Trigonal Hf3VC2N2 from first principles

Hf3VC2N2 was built from Nb3VC2N2 (P3m1; itself made from NbN by substitution) by replacing Nb by Hf.

PBEsol: plane-wave DFT (Quantum ESPRESSO), gave the structure
PET-OMAD-S: machine-learned potential, relaxed for itself
r2SCAN: meta-GGA DFT (VASP), at the PBEsol geometry

Computing times, on virtual CPUs of a shared server
Method | k-points | One run
PBEsol (Quantum ESPRESSO) | 15×15×4 | 3.3 min on 8 CPUs
r2SCAN (VASP) | 15×15×4 | not given
PET-OMAD-S | n/a | under 1 s on 1 CPU
One run is the wall time to compute the 8-atom cell from scratch, at fixed geometry with those k-points, plus any analysis of its bands, orbitals and charges, which differs between methods.

The density of states is a broadened average over interpolated bands, and can be 20% or more from the value at the Fermi level itself. The formation energy's elemental references include diamond-cubic C.

data_Hf3VC2N2
_symmetry_space_group_name_H-M 'P3m1'
_symmetry_Int_Tables_number 156
_cell_length_a 3.055
_cell_length_b 3.055
_cell_length_c 11.253
_cell_angle_alpha 90
_cell_angle_beta 90
_cell_angle_gamma 120
loop_
_atom_site_label
_atom_site_fract_x
_atom_site_fract_y
_atom_site_fract_z
C1 0 0 0.0155
C2 0 0 0.4959
N1 0 0 0.2376
N2 0 0 0.7535
V1 0.3333 0.6667 0.1243
Hf1 0.3333 0.6667 0.367
Hf2 0.3333 0.6667 0.623
Hf3 0.3333 0.6667 0.8832

Method | Formation energy (eV/atom) | Volume per atom (Å³) | Bulk modulus (GPa) | Density of states at E_F (states/eV per atom)
PBEsol | −0.769 | 11.37 | n/a | 0.73
PET-OMAD-S | −0.799 | 11.36 | 236 | n/a
r2SCAN | n/a | n/a | n/a | 0.66

It has no band gap in PBEsol, and the states at the Fermi level are mainly Hf d and V d.

At 0 K, PET-OMAD-S finds no imaginary vibration in a supercell of 32 atoms.